Relaxed structures: Nb3Ir

The amount of Si in Nb3Ir was varied, by putting it in place of one Ir atom in cells of 32 and 16 atoms. In each cell the atoms and the lattice relaxed.

Nb3Ir (Pm-3n), relaxed in TM (VASP):
{"group": "Pm-3n", "cell": {"a": 5.127}, "sites": [["Ir", "2a", 0, 0, 0], ["Nb", "6c", 0, 0.5, 0.25]]}

Si substituting for Ir in Nb3Ir (Pm-3n), 12.5% Si, relaxed in r2SCAN (VASP):
{"group": "Im-3", "cell": {"a": 10.279}, "sites": [["Ir", "6b", 0, 0, 0.5], ["Ir", "8c", 0.25, 0.25, 0.25], ["Nb", "24g", 0, 0.1268, 0.2451], ["Nb", "24g", 0, 0.3762, 0.2508], ["Si", "2a", 0, 0, 0]]}

Si substituting for Ir in Nb3Ir (Pm-3n), 12.5% Si, relaxed in PBEsol (VASP):
{"group": "Im-3", "cell": {"a": 10.202}, "sites": [["Ir", "6b", 0, 0, 0.5], ["Ir", "8c", 0.25, 0.25, 0.25], ["Nb", "24g", 0, 0.1266, 0.2458], ["Nb", "24g", 0, 0.3759, 0.2511], ["Si", "2a", 0, 0, 0]]}

Si substituting for Ir in Nb3Ir (Pm-3n), 12.5% Si, relaxed in TM (VASP):
{"group": "Im-3", "cell": {"a": 10.241}, "sites": [["Ir", "6b", 0, 0, 0.5], ["Ir", "8c", 0.25, 0.25, 0.25], ["Nb", "24g", 0, 0.1265, 0.2458], ["Nb", "24g", 0, 0.376, 0.251], ["Si", "2a", 0, 0, 0]]}

Si substituting for Ir in Nb3Ir (Pm-3n), 25% Si, relaxed in r2SCAN (VASP):
{"group": "Fm-3", "cell": {"a": 10.265}, "sites": [["Ir", "4b", 0, 0, 0.5], ["Ir", "8c", 0.25, 0.25, 0.25], ["Nb", "48h", 0, 0.2466, 0.126], ["Si", "4a", 0, 0, 0]]}

Si substituting for Ir in Nb3Ir (Pm-3n), 25% Si, relaxed in PBEsol (VASP):
{"group": "Fm-3", "cell": {"a": 10.187}, "sites": [["Ir", "4b", 0, 0, 0.5], ["Ir", "8c", 0.25, 0.25, 0.25], ["Nb", "48h", 0, 0.2469, 0.126], ["Si", "4a", 0, 0, 0]]}

Si substituting for Ir in Nb3Ir (Pm-3n), 25% Si, relaxed in LDA (GPAW):
{"group": "Fm-3", "cell": {"a": 10.109}, "sites": [["Ir", "4b", 0, 0, 0.5], ["Ir", "8c", 0.25, 0.25, 0.25], ["Nb", "48h", 0, 0.2469, 0.1261], ["Si", "4a", 0, 0, 0]]}

Si substituting for Ir in Nb3Ir (Pm-3n), 25% Si, relaxed in TM (VASP):
{"group": "Fm-3", "cell": {"a": 10.227}, "sites": [["Ir", "4b", 0, 0, 0.5], ["Ir", "8c", 0.25, 0.25, 0.25], ["Nb", "48h", 0, 0.247, 0.1259], ["Si", "4a", 0, 0, 0]]}
